Relaxed structures: HfZrC2

Films of HfZrC2 with (11-20) faces were cut to different thicknesses. Each has the bulk's composition, and bare surfaces. Indices refer to the conventional cell of the ordered crystal (R-3m). On the cubic axes of the simpler crystal in which Zr and Hf aren't told apart, (11-20) is of the type {110}. The in-plane lattice was held at the bulk's, and all atoms relaxed.

The (11-20) surface of HfZrC2 (R-3m), 5.0 Å film, relaxed in PBE (Quantum ESPRESSO):
12
Lattice="5.7313 0.0001 0 -1.9111 5.4041 0 0 0 16.3094" pbc="T T F"
Zr 2.866 0 6.598
C 0.924 1.359 6.556
Hf -0.956 2.702 6.636
C 2.896 4.046 6.556
Hf 0 0 8.155
C 3.828 1.348 8.155
Zr 1.91 2.702 8.155
C -0.008 4.056 8.155
Zr 2.866 0 9.712
Hf -0.956 2.702 9.673
C 0.924 1.359 9.754
C 2.896 4.046 9.754

The (11-20) surface of HfZrC2 (R-3m), 6.6 Å film, relaxed in PBE (Quantum ESPRESSO):
16
Lattice="5.7313 0.0001 0 -1.9111 5.4041 0 0 0 17.9641" pbc="T T F"
Zr 2.866 0 6.619
C 0.926 1.365 6.63
C 2.895 4.04 6.63
Hf -0.956 2.702 6.66
C 3.828 1.341 8.038
C -0.008 4.063 8.038
Hf 0 0 8.056
Zr 1.91 2.702 8.059
Zr 2.866 0 9.905
C 0.948 1.361 9.926
Hf -0.956 2.702 9.908
C 2.873 4.043 9.926
Hf 0 0 11.304
C 3.85 1.338 11.334
Zr 1.91 2.702 11.345
C -0.03 4.067 11.334

The (11-20) surface of HfZrC2 (R-3m), 8.3 Å film, relaxed in PBE (Quantum ESPRESSO):
20
Lattice="5.7313 0.0001 0 -1.9111 5.4041 0 0 0 19.6188" pbc="T T F"
Zr 2.866 0 6.619
C 0.922 1.362 6.565
C 2.898 4.043 6.565
Hf -0.956 2.702 6.659
Hf 0 0 8.133
C 3.829 1.348 8.093
Zr 1.91 2.702 8.13
C -0.009 4.057 8.093
Zr 2.866 0 9.809
C 0.936 1.346 9.809
Hf -0.956 2.702 9.809
C 2.884 4.058 9.809
Hf 0 0 11.486
C 3.829 1.348 11.526
Zr 1.91 2.702 11.489
C -0.009 4.057 11.526
Zr 2.866 0 13
Hf -0.956 2.702 12.96
C 0.922 1.362 13.054
C 2.898 4.043 13.054

The (11-20) surface of HfZrC2 (R-3m), 9.9 Å film, relaxed in PBE (Quantum ESPRESSO):
24
Lattice="5.7313 0.0001 0 -1.9111 5.4041 0 0 0 21.2735" pbc="T T F"
Zr 2.866 0 6.628
C 0.921 1.365 6.596
C 2.899 4.039 6.596
Hf -0.956 2.702 6.667
Hf 0 0 8.111
C 3.827 1.343 8.072
Zr 1.91 2.702 8.102
C -0.007 4.062 8.072
C 0.938 1.347 9.846
C 2.883 4.057 9.846
Zr 2.866 0 9.861
Hf -0.956 2.702 9.867
Hf 0 0 11.406
C 3.838 1.355 11.427
Zr 1.91 2.702 11.412
C -0.018 4.049 11.427
Zr 2.866 0 13.172
C 0.949 1.36 13.202
Hf -0.956 2.702 13.163
C 2.871 4.045 13.202
Hf 0 0 14.606
Zr 1.91 2.702 14.645
C 3.855 1.337 14.677
C -0.035 4.067 14.677
